Relaxed structures: Au2Pb

Biaxial strain was applied to Au2Pb in the (001) plane. Positive strain is tensile. The atoms and the rest of the lattice relaxed, so that the only stress is the imposed one.

Au2Pb (Fd-3m), relaxed in revPBE (GPAW):
{"group": "Fd-3m", "origin": 2, "cell": {"a": 8.19}, "sites": [["Au", "16d", 0, 0, 0.5], ["Pb", "8a", 0.125, 0.125, 0.125]]}

Au2Pb (Fd-3m), -2% biaxial strain in the (001) plane, relaxed in PBEsol (VASP):
{"group": "I4_1/amd", "origin": 2, "cell": {"a": 5.51, "c": 8.176}, "sites": [["Au", "8c", 0, 0, 0], ["Pb", "4b", 0, 0.25, 0.375]]}

Au2Pb (Fd-3m), -2% biaxial strain in the (001) plane, relaxed in r2SCAN (VASP):
{"group": "I4_1/amd", "origin": 2, "cell": {"a": 5.575, "c": 8.286}, "sites": [["Au", "8c", 0, 0, 0], ["Pb", "4b", 0, 0.25, 0.375]]}

Au2Pb (Fd-3m), -1% biaxial strain in the (001) plane, relaxed in PBEsol (VASP):
{"group": "I4_1/amd", "origin": 2, "cell": {"a": 5.566, "c": 8.05}, "sites": [["Au", "8c", 0, 0, 0], ["Pb", "4b", 0, 0.25, 0.375]]}

Au2Pb (Fd-3m), +1% biaxial strain in the (001) plane, relaxed in PBEsol (VASP):
{"group": "I4_1/amd", "origin": 2, "cell": {"a": 5.678, "c": 7.857}, "sites": [["Au", "8c", 0, 0, 0], ["Pb", "4b", 0, 0.25, 0.375]]}

Au2Pb (Fd-3m), +1% biaxial strain in the (001) plane, relaxed in r2SCAN (VASP):
{"group": "I4_1/amd", "origin": 2, "cell": {"a": 5.746, "c": 7.944}, "sites": [["Au", "8c", 0, 0, 0], ["Pb", "4b", 0, 0.25, 0.375]]}

Au2Pb (Fd-3m), +2% biaxial strain in the (001) plane, relaxed in PBEsol (VASP):
{"group": "I4_1/amd", "origin": 2, "cell": {"a": 5.735, "c": 7.735}, "sites": [["Au", "8c", 0, 0, 0], ["Pb", "4b", 0, 0.25, 0.375]]}

Au2Pb (Fd-3m), +2% biaxial strain in the (001) plane, relaxed in revPBE (GPAW):
{"group": "I4_1/amd", "origin": 2, "cell": {"a": 5.907, "c": 7.971}, "sites": [["Au", "8c", 0, 0, 0], ["Pb", "4b", 0, 0.25, 0.375]]}

Au2Pb (Fd-3m), +2% biaxial strain in the (001) plane, relaxed in r2SCAN (VASP):
{"group": "I4_1/amd", "origin": 2, "cell": {"a": 5.803, "c": 7.822}, "sites": [["Au", "8c", 0, 0, 0], ["Pb", "4b", 0, 0.25, 0.375]]}

Au2Pb (Fd-3m), +2% biaxial strain in the (001) plane, other dimensions held, relaxed in PBEsol (VASP):
{"group": "I4_1/amd", "origin": 2, "cell": {"a": 5.735, "c": 7.951}, "sites": [["Au", "8c", 0, 0, 0], ["Pb", "4b", 0, 0.25, 0.375]]}

Au2Pb (Fd-3m), +2% biaxial strain in the (001) plane, other dimensions held, relaxed in r2SCAN (VASP):
{"group": "I4_1/amd", "origin": 2, "cell": {"a": 5.803, "c": 8.045}, "sites": [["Au", "8c", 0, 0, 0], ["Pb", "4b", 0, 0.25, 0.375]]}
